Computed properties of La2CuZnSi2 (P-6m2)

The starting structure is a calculated one from the Open Quantum Materials Database.

Method
We optimised the atoms and lattice with plane-wave r2SCAN in our DFT code, keeping the symmetry. For comparison we relaxed it with PBEsol (our DFT code).

Computing times, on virtual CPUs of a shared Intel Xeon server
Method | k-points | One run
r2SCAN (our DFT code) | 11×11×5 | 82 s on 1 CPU
PBEsol (our DFT code) | 11×11×5 | 67 s on 1 CPU
SCAN (VASP) | 11×11×5 | not given
HSE06 (our DFT code) | 9×9×4 | 1.9 min on 4 CPUs
One run is the wall time to compute the 6-atom cell from scratch, at fixed geometry with those k-points, plus any analysis of its bands, orbitals and charges, which differs between methods.

The plasma energy is the unscreened one, from the bands' slopes on the Fermi surface, which was sampled on a fine grid of its own, and not on the k-mesh. It is not the plasmon's energy, which is shifted by transitions between bands. Among metals that have been measured, Drude fits to optical data mostly come within 10% of such values for simple and noble metals. They are up to about 40% lower for transition metals and their compounds, and lower still for strongly correlated ones. The mean over directions is a root mean square, and can be far from the value in any one direction: here the values in the basal plane and along c differ by a factor of up to 3.8. The resistivity is only the part that phonons cause in a perfect, ordered crystal, by the Boltzmann equation with harmonic phonons and no thermal expansion. In tests, half of 74 compounds measured 1.1 to 2 times r2SCAN's value, or 1.2 to 2.1 times PBEsol's, in part from their defects. A quarter measured more, carbides often several times as much, and a few about a third less than was computed. With a mean free path under about 3 nm a real metal's resistivity begins to saturate. That is left out, and may be why PBEsol puts titanium's and vanadium's about 25% high. Vanadium's is 60% high in r2SCAN, which makes its coupling too strong. The mean over directions is the inverse of the mean conductivity, and is near a polycrystal's value.

Structure
The crystal is hexagonal (P-6m2). Its primitive cell in extended XYZ format, in Å:
6
Lattice="4.1941 0 0 -2.097 3.6322 0 0 0 8.697" pbc="T T T"
Si 0 2.421 4.348
Si 2.097 1.211 0
Cu 0 2.421 0
Zn 2.097 1.211 4.348
La 0 0 2.091
La 0 0 6.606

Stability
At 0 K, r2SCAN finds no imaginary vibration in a supercell of 192 atoms.

Properties
Property | Method and value
Formation energy (eV/atom) | r2SCAN gives −0.692, PBEsol gives −0.634
Volume per atom (Å³) | r2SCAN gives 22.08, PBEsol gives 21.27
Resistivity from phonons at 300 K (mean over directions), in μΩ cm | r2SCAN gives 120, PBEsol gives 150
Drude plasma energy (mean over directions), in eV | r2SCAN gives 2.67, PBEsol gives 2.70

It has no band gap in r2SCAN. It has none in HSE06 either.